Crystal record: ZrCo3Si2 (P6/mmm)

The starting structure is a calculated one from the Alexandria database (agm002240027).

The geometry is from PBEsol (our DFT code, 420 eV cutoff) under symmetry constraints. Values from the hybrid HSE06 (our DFT code), the machine-learned potential PET-OMat-S and r2SCAN (our DFT code) follow a separate relaxation.

Computing times, on virtual CPUs of a shared AMD EPYC server
Method | k-points | One run
PBEsol (our DFT code) | 9×9×11 | 21 s on 1 CPU
r2SCAN (our DFT code) | 9×9×11 | 22 s on 1 CPU
HSE06 (our DFT code) | 7×7×9 | 31 s on 4 CPUs
HISS (our DFT code) | 7×7×9 | 32 s on 4 CPUs
RPA@r2SCAN (VASP) | n/a | not given
PET-OMat-S | n/a | under 1 s on 1 CPU
PBEsol+DMFT (w2dynamics) | 16×14×14 | not given
One run is the wall time to compute the 6-atom cell from scratch, at fixed geometry with those k-points, plus any analysis of its bands, orbitals and charges, which differs between methods. The RPA's time for a cell covers about twenty starts of its program, on the primitive cell and several k-meshes, which count as one run. DMFT's k-points and times are for primitive cells, which can have fewer atoms, and one run covers its bands and all the iterations of its loop.

The properties listed below are for a state with no moment on Co. HSE06 tends to make a metal's bands too wide and its moments too large, so a GGA is often nearer to measurement. The density of states is a broadened average over interpolated bands, and can be 20% or more from the value at the Fermi level itself.

data_ZrCo3Si2
_symmetry_space_group_name_H-M 'P6/mmm'
_symmetry_Int_Tables_number 191
_cell_length_a 4.938
_cell_length_b 4.938
_cell_length_c 3.543
_cell_angle_alpha 90
_cell_angle_beta 90
_cell_angle_gamma 120
loop_
_atom_site_label
_atom_site_fract_x
_atom_site_fract_y
_atom_site_fract_z
Si1 0.3333 0.6667 0
Co1 0 0.5 0.5
Zr1 0 0 0

At 0 K, PBEsol finds it unstable, with imaginary vibration at the zone centre (down to 40i cm⁻¹). The RPA's numerical error is about 5 meV per atom in a crystal with a clear gap and 15 in one without, or at times three times that, so it doesn't resolve smaller differences. Its formation energies count from magnetic elements whose own energies can be 0.1 to 0.2 eV per atom off. In RPA@r2SCAN (VASP), at the PBEsol geometry and so with some strain energy, this crystal's formation energy from the elements is −0.554 eV/atom.

Property | PBEsol | HSE06 | PET-OMat-S | r2SCAN
Formation energy (eV/atom) | −0.764 | −0.449 | −0.681 | −0.596
Volume per atom (Å³) | 12.47 | 12.45 | 12.87 | 12.57
Bulk modulus (GPa) | 220 | 224 | 194 | 219
Density of states at E_F (states/eV per atom) | 0.61 | 0.31 | n/a | 0.51
Shear modulus (GPa) | 139 | 150 | 118 | 144
Debye temperature from elasticity (K) | 626 | 650 | 579 | 637
Highest phonon at Γ (cm⁻¹) | 495 | 493 | 475 | 493

It has no band gap in PBEsol, and the states at the Fermi level are mainly Co d. It has none in HSE06 or HISS either. Dynamical mean-field theory (PBEsol+DMFT in w2dynamics; U = 7.3 eV and J = 0.88 eV on Co d) describes the paramagnet at 600 K. Such results depend on U and J. The paramagnet is a Fermi liquid. It has a mass enhancement of 1.2 and no large unscreened d moment.